Relaxed structures: AlFe3

In AlFe3, every Fe atom was replaced by Ti, Ag or In. Each began in the structure of AlFe3, and the atoms and the lattice relaxed within its symmetry.

AlFe3 (Pm-3m), spin-polarized, relaxed in PBE (GPAW):
{"group": "Pm-3m", "cell": {"a": 3.66}, "sites": [["Al", "1b", 0.5, 0.5, 0.5], ["Fe", "3d", 0, 0, 0.5]]}
